Relaxed structures: Ga5AlAs3Sb3

One point defect at a time was put into Ga5AlAs3Sb3: Ga vacancy (site 4 of 5); F interstitial. The perfect cell has 36 atoms. Its lattice was held, and the atoms relaxed.

Ga5AlAs3Sb3 (Cm), relaxed in r2SCAN:
{"group": "Cm", "cell": {"a": 13.841, "b": 4.177, "c": 11.806, "beta": 115.19}, "sites": [["Al", "2a", 0.1675, 0.5, 0.8193], ["As", "2a", 0.0007, 0.5, 0.3751], ["As", "2a", 0.1648, 0, 0.7019], ["As", "2a", 0.1666, 0, 0.2143], ["Ga", "2a", 0.0067, 0, 0.4958], ["Ga", "2a", 0.0102, 0, 0.0129], ["Ga", "2a", 0.1575, 0.5, 0.3251], ["Ga", "2a", 0.3271, 0, 0.6666], ["Ga", "2a", 0.3314, 0, 0.1802], ["Sb", "2a", 0.0022, 0.5, 0.8763], ["Sb", "2a", 0.3321, 0.5, 0.5365], ["Sb", "2a", 0.3334, 0.5, 0.046]]}

Ga5AlAs3Sb3 (Cm), relaxed in PBEsol:
{"group": "Cm", "cell": {"a": 13.803, "b": 4.168, "c": 11.774, "beta": 115.18}, "sites": [["Al", "2a", 0.1676, 0.5, 0.8194], ["As", "2a", 0.0005, 0.5, 0.3751], ["As", "2a", 0.1646, 0, 0.7016], ["As", "2a", 0.1668, 0, 0.2147], ["Ga", "2a", 0.0066, 0, 0.4956], ["Ga", "2a", 0.0103, 0, 0.013], ["Ga", "2a", 0.1574, 0.5, 0.3251], ["Ga", "2a", 0.3271, 0, 0.6666], ["Ga", "2a", 0.3314, 0, 0.1802], ["Sb", "2a", 0.0021, 0.5, 0.8763], ["Sb", "2a", 0.3322, 0.5, 0.5364], ["Sb", "2a", 0.3334, 0.5, 0.0461]]}

A neutral Ga vacancy (site 4 of 5) in Ga5AlAs3Sb3 (Cm), 36-atom cell, relaxed in r2SCAN:
35
Lattice="6.9207 -6.2661 0.0025 -6.9207 -6.2661 -0.0025 5.0293 0 -10.6813" pbc="T T T"
Sb 4.38 -6.266 -9.394
Sb 4.392 -10.448 -9.33
Sb 4.392 -2.085 -9.33
Al 1.793 -6.266 -8.76
Al 8.717 -8.357 -8.744
Al 8.717 -4.175 -8.744
As 1.259 -8.35 -7.488
As 8.22 -6.266 -7.473
As 1.259 -4.182 -7.488
Ga 5.774 -6.266 -7.15
Ga -1.157 -8.305 -7.035
Ga -1.157 -4.227 -7.035
Sb 5.028 -8.337 -5.732
Sb 5.028 -4.195 -5.732
Sb -1.768 -6.266 -5.431
Ga 2.396 -8.287 -5.259
Ga 2.396 -4.245 -5.259
Ga 9.384 -6.266 -5.237
As 1.864 -10.424 -4.011
As 1.698 -6.266 -4.002
As 1.864 -2.109 -4.011
Ga -0.568 -10.438 -3.445
Ga -0.568 -2.095 -3.445
As -1.244 -8.314 -2.419
As -1.244 -4.218 -2.419
As 5.677 -6.266 -2.272
Ga 3.268 -10.408 -1.959
Ga 3.194 -6.266 -2.041
Ga 3.268 -2.124 -1.959
Sb 2.522 -8.323 -0.493
Sb -4.365 -6.266 -0.519
Sb 2.522 -4.209 -0.493
Ga -0.104 -8.345 -0.25
Ga -0.104 -4.187 -0.25
Ga 6.863 -6.266 -0.14

A neutral Ga vacancy (site 4 of 5) in Ga5AlAs3Sb3 (Cm), 36-atom cell, relaxed in PBEsol:
35
Lattice="6.9015 -6.2524 0.0031 -6.9015 -6.2524 -0.0031 5.0144 0 -10.6523" pbc="T T T"
Sb 4.373 -6.252 -9.378
Sb 4.384 -10.417 -9.303
Sb 4.384 -2.088 -9.303
Al 8.691 -8.343 -8.717
Al 1.784 -6.252 -8.738
Al 8.691 -4.162 -8.717
As 1.249 -8.328 -7.458
As 1.249 -4.176 -7.458
As 8.222 -6.252 -7.439
Ga 5.776 -6.252 -7.139
Ga -1.167 -8.26 -6.996
Ga -1.167 -4.244 -6.996
Sb 5.003 -8.317 -5.716
Sb 5.003 -4.188 -5.716
Sb -1.705 -6.252 -5.281
Ga 2.378 -8.249 -5.23
Ga -4.41 -6.252 -5.213
Ga 2.378 -4.255 -5.23
As 1.858 -10.396 -4.004
As 1.603 -6.252 -3.969
As 1.858 -2.109 -4.004
Ga -0.57 -10.403 -3.436
Ga -0.57 -2.101 -3.436
As -1.226 -8.23 -2.474
As -1.226 -4.275 -2.474
As 5.653 -6.252 -2.28
Ga 3.176 -6.252 -2.06
Ga -3.627 -8.373 -1.971
Ga -3.627 -4.132 -1.971
Sb 2.519 -8.305 -0.496
Sb -4.358 -6.252 -0.525
Sb 2.519 -4.2 -0.496
Ga -0.106 -8.327 -0.275
Ga -0.106 -4.178 -0.275
Ga 6.833 -6.252 -0.144

A neutral F interstitial in Ga5AlAs3Sb3 (Cm), 36-atom cell, relaxed in r2SCAN:
37
Lattice="6.9207 -6.2661 0.0025 -6.9207 -6.2661 -0.0025 5.0293 0 -10.6813" pbc="T T T"
F 2.241 -4.177 -9.769
Sb 4.373 -10.444 -9.341
Sb 4.453 -6.292 -9.336
Sb 4.453 -2.063 -9.336
Al 1.869 -5.854 -8.907
Al 1.869 -2.501 -8.907
Al 8.707 -4.177 -8.689
As 1.322 -8.222 -7.619
As 8.243 -6.399 -7.616
As 1.12 -4.177 -7.245
Ga -1.064 -8.325 -7.128
Ga 5.856 -6.296 -7.125
Ga -1.282 -4.177 -7.038
Sb 5.033 -4.177 -5.779
Sb 4.982 -8.315 -5.691
Sb -1.939 -6.306 -5.694
Ga 2.346 -8.324 -5.373
Ga 9.266 -6.297 -5.37
Ga 2.413 -4.177 -5.199
As 1.868 -10.444 -4.098
As 1.867 -6.276 -3.993
As 1.867 -2.079 -3.993
Ga -0.54 -10.444 -3.514
Ga -0.55 -6.238 -3.451
Ga -0.55 -2.117 -3.451
As -1.229 -8.356 -2.31
As 5.692 -6.264 -2.308
As -1.241 -4.177 -2.247
Ga 3.186 -10.444 -1.994
Ga -3.678 -8.361 -1.948
Ga 3.243 -6.26 -1.945
Sb 2.499 -8.338 -0.554
Sb -4.421 -6.283 -0.557
Sb 2.595 -4.177 -0.482
Ga -0.084 -8.364 -0.158
Ga 6.837 -6.257 -0.156
Ga -0.002 -4.177 -0.119

A neutral F interstitial in Ga5AlAs3Sb3 (Cm), 36-atom cell, relaxed in PBEsol:
37
Lattice="6.9015 -6.2524 0.0031 -6.9015 -6.2524 -0.0031 5.0144 0 -10.6523" pbc="T T T"
F 2.237 -4.168 -9.755
Sb 4.358 -10.421 -9.316
Sb 4.439 -6.281 -9.306
Sb 4.439 -2.056 -9.306
Al 1.856 -5.851 -8.875
Al 1.856 -2.486 -8.875
Al 8.678 -4.168 -8.662
As 1.328 -8.19 -7.611
As 8.229 -6.399 -7.608
As 1.11 -4.168 -7.219
Ga -1.054 -8.303 -7.109
Ga 5.847 -6.286 -7.106
Ga -1.291 -4.168 -7.015
Sb 5.021 -4.168 -5.77
Sb 4.964 -8.292 -5.669
Sb -1.938 -6.297 -5.672
Ga 2.335 -8.304 -5.361
Ga 9.236 -6.285 -5.358
Ga 2.413 -4.168 -5.181
As 1.866 -10.421 -4.093
As 1.863 -6.263 -3.982
As 1.863 -2.073 -3.982
Ga -0.537 -10.421 -3.51
Ga -0.547 -6.219 -3.438
Ga -0.547 -2.117 -3.438
As -1.224 -8.338 -2.311
As 5.677 -6.25 -2.308
As -1.242 -4.168 -2.236
Ga 3.174 -10.421 -1.987
Ga -3.665 -8.343 -1.943
Ga 3.237 -6.246 -1.94
Sb 2.491 -8.317 -0.552
Sb -4.41 -6.271 -0.555
Sb 2.588 -4.168 -0.479
Ga -0.087 -8.345 -0.159
Ga 6.815 -6.244 -0.156
Ga -0.005 -4.168 -0.112
